Relaxed structures: Y2CoAl

Films of Y2CoAl with (110) faces were cut to different thicknesses. Each has the bulk's composition, and bare surfaces. The in-plane lattice was held at the bulk's, and all atoms relaxed.

Y2CoAl (P4/mmm), spin-polarized, relaxed in PBEsol:
{"group": "P4/mmm", "cell": {"a": 3.388, "c": 7.15}, "sites": [["Al", "1d", 0.5, 0.5, 0.5], ["Co", "1c", 0.5, 0.5, 0], ["Y", "2g", 0, 0, 0.224]]}

The (110) surface of Y2CoAl (P4/mmm), 4.8 Å film, spin-polarized, relaxed in r2SCAN:
8
Lattice="7.1926 0 0 0 4.922 0 0 0 15.403" pbc="T T F"
Y 1.716 2.461 6.262
Y 5.477 2.461 6.262
Al 3.596 0 6.76
Co 0 0 7.262
Co 0 2.461 8.141
Al 3.596 2.461 8.643
Y 1.716 0 9.141
Y 5.477 0 9.141

The (110) surface of Y2CoAl (P4/mmm), 4.8 Å film, spin-polarized, relaxed in PBEsol:
8
Lattice="7.1505 0 0 0 4.7908 0 0 0 15.403" pbc="T T F"
Y 1.673 2.395 6.333
Y 5.477 2.395 6.333
Al 3.575 0 6.782
Co 0 0 7.283
Co 0 2.395 8.12
Al 3.575 2.395 8.621
Y 1.673 0 9.07
Y 5.477 0 9.07

The (110) surface of Y2CoAl (P4/mmm), 7.2 Å film, spin-polarized, relaxed in r2SCAN:
12
Lattice="7.1926 0 0 0 4.922 0 0 0 17.806" pbc="T T F"
Y 1.69 2.461 6.38
Y 5.503 2.461 6.38
Al 3.596 0 6.505
Co 0 0 6.645
Y 1.633 0 8.903
Y 5.559 0 8.903
Co 0 2.461 8.903
Al 3.596 2.461 8.903
Co 0 0 11.161
Al 3.596 0 11.301
Y 1.69 2.461 11.426
Y 5.503 2.461 11.426

The (110) surface of Y2CoAl (P4/mmm), 7.2 Å film, spin-polarized, relaxed in PBEsol:
12
Lattice="7.1505 0 0 0 4.7908 0 0 0 17.806" pbc="T T F"
Y 1.62 2.395 6.452
Y 5.53 2.395 6.452
Al 3.575 0 6.582
Co 0 0 6.794
Y 1.586 0 8.903
Y 5.564 0 8.903
Co 0 2.395 8.903
Al 3.575 2.395 8.903
Co 0 0 11.012
Al 3.575 0 11.224
Y 1.62 2.395 11.354
Y 5.53 2.395 11.354

The (110) surface of Y2CoAl (P4/mmm), 9.6 Å film, spin-polarized, relaxed in r2SCAN:
16
Lattice="7.1926 0 0 0 4.922 0 0 0 20.209" pbc="T T F"
Y 1.665 2.461 6.322
Y 5.527 2.461 6.322
Co 0 0 6.647
Al 3.596 0 6.562
Co 0 2.461 8.743
Al 3.596 2.461 8.771
Y 1.631 0 8.912
Y 5.562 0 8.912
Y 1.631 2.461 11.297
Y 5.562 2.461 11.297
Al 3.596 0 11.438
Co 0 0 11.466
Co 0 2.461 13.562
Al 3.596 2.461 13.647
Y 1.665 0 13.887
Y 5.527 0 13.887

The (110) surface of Y2CoAl (P4/mmm), 9.6 Å film, spin-polarized, relaxed in PBEsol:
16
Lattice="7.1505 0 0 0 4.7908 0 0 0 20.209" pbc="T T F"
Y 1.593 2.395 6.423
Y 5.557 2.395 6.423
Al 3.575 0 6.662
Co 0 0 6.867
Co 0 2.395 8.688
Al 3.575 2.395 8.772
Y 1.587 0 8.951
Y 5.563 0 8.951
Y 1.587 2.395 11.258
Y 5.563 2.395 11.258
Al 3.575 0 11.437
Co 0 0 11.521
Co 0 2.395 13.342
Al 3.575 2.395 13.547
Y 1.593 0 13.786
Y 5.557 0 13.786
